Crystal record: CaAg2InS4 (I-42m)

The starting structure is a calculated one from the Alexandria database (agm002312173).

Method
r2SCAN: meta-GGA DFT (our DFT code), gave the structure
HSE06: hybrid DFT (our DFT code), relaxed for itself
PBEsol: plane-wave DFT (our DFT code), relaxed for itself

Computing times, on virtual CPUs of a shared AMD EPYC server
Method | k-points | One run
r2SCAN (our DFT code) | 8×8×8 | 73 s on 1 CPU
r2SCAN (VASP) | 8×8×8 | not given
PBEsol (our DFT code) | 8×8×8 | 55 s on 1 CPU
r2SCAN+D3(BJ) (our DFT code) | 8×8×8 | 43 s on 1 CPU
HSEsol (our DFT code) | 7×7×7 | 45 s on 8 CPUs
HSE06 (our DFT code) | 7×7×7 | 49 s on 8 CPUs
One run is the wall time to compute the 8-atom cell from scratch, at fixed geometry with those k-points, plus any analysis of its bands, orbitals and charges, which differs between methods.

The formation energy's elemental references include the S8 molecule. HSE06 tends to make a metal's bands too wide and its moments too large, so a GGA is often nearer to measurement. The density of states is a broadened average over interpolated bands, and can be 20% or more from the value at the Fermi level itself.

Structure
The crystal is tetragonal (I-42m). Its primitive cell in fractional coordinates:
a, b, c = 6.126, 6.126, 6.126 Å; α, β, γ = 110.6°, 110.6°, 107.23°
S 0.4874 0.4874 0.3968
S 0.5126 0.9093 0
S 0.0907 0.0907 0.6032
S 0.9093 0.5126 0
Ca 0 0 0
Ag 0.75 0.25 0.5
Ag 0.25 0.75 0.5
In 0.5 0.5 0

Properties
Property | r2SCAN | HSE06 | PBEsol
Formation energy (eV/atom) | −0.877 | −0.775 | −0.732
Volume per atom (Å³) | 22.10 | 22.26 | 21.26
Bulk modulus (GPa) | n/a | 54 | 59
Density of states at E_F (states/eV per atom) | 0.16 | 0.15 | 0.15
Shear modulus (GPa) | n/a | 15 | 16
Highest phonon at Γ (cm⁻¹) | n/a | 322 | 315

It has no band gap in r2SCAN, and the states at the Fermi level are mainly S p and Ag d. It has none in HSEsol or HSE06 either.

Stability
At 0 K, PBEsol finds an imaginary vibration in a supercell of 64 atoms, which may only come from too few k-points, though local-orbital vdW-DF-cx in the program SIESTA finds no imaginary vibration at the zone centre.